Crystal record: ZrFeRh4 (F-43m)

This crystal was derived from ZrFeCo4 (F-43m) by replacing Co by Rh.

r2SCAN: meta-GGA DFT (VASP), gave the structure
PBEsol: plane-wave DFT (VASP), relaxed for itself
SevenNet-0: machine-learned potential, relaxed for itself
GAM: plane-wave DFT (VASP), relaxed for itself

Computing times, on virtual CPUs of a shared Intel Xeon server
Method | k-points | One run
r2SCAN (VASP) | 9×9×9 | not given
PBEsol (VASP) | 9×9×9 | not given
GAM (VASP) | 9×9×9 | not given
SevenNet-0 | n/a | under 1 s on 1 CPU
PBEsol+DMFT (w2dynamics) | 14×14×14 | 16 min on 8 CPUs
One run is the wall time to compute the 6-atom cell from scratch, at fixed geometry with those k-points, plus any analysis of its bands, orbitals and charges, which differs between methods. DMFT's k-points and times are for primitive cells, which can have fewer atoms, and one run covers its bands and all the iterations of its loop.

A machine-learned potential finds that this structure, once disturbed, distorts and gains at least 56 meV per atom. GAM is a nonseparable gradient functional of the Minnesota family, made for molecules, including those with transition metals. The density of states is a broadened average over interpolated bands, and can be 20% or more from the value at the Fermi level itself. Bulk ZrFeRh4 was computed with parallel spins. At its relaxed geometry under PBEsol, one antiparallel start ends about 95 meV per magnetic atom higher, and no other order was tried.

The crystal is cubic, F-43m (No. 216), with a = 7.204 Å. Its sites are Fe 4c (1/4, 1/4, 1/4); Rh 16e (0.124, 0.124, 0.624); Zr 4a (0, 0, 0).

Property | r2SCAN | PBEsol | SevenNet-0 | GAM
Formation energy (eV/atom) | −0.252 | −0.168 | −0.220 | −0.169
Spin moment per atom (μB) | 0.76 | 0.70 | n/a | 0.77
Volume per atom (Å³) | 15.58 | 15.23 | 15.72 | 16.07
Density of states at E_F (states/eV per atom) | 1.03 | 1.17 | n/a | 1.21

It has no band gap in r2SCAN, and the states at the Fermi level are mainly Rh d and Fe d. Dynamical mean-field theory (PBEsol+DMFT in w2dynamics; U = 6.6 eV and J = 0.82 eV on Fe d; U = 4.5 eV and J = 0.67 eV on Rh d) describes the paramagnet at 600 K. Such results depend on U and J. The paramagnet is a bad metal, in which d electrons of Fe scatter too strongly to form quasiparticles, so it has no mass enhancement. It has unscreened d moments of up to 2.9 μB.

At 0 K, SevenNet-0 finds it unstable, with imaginary vibration at the zone centre (down to 72i cm⁻¹).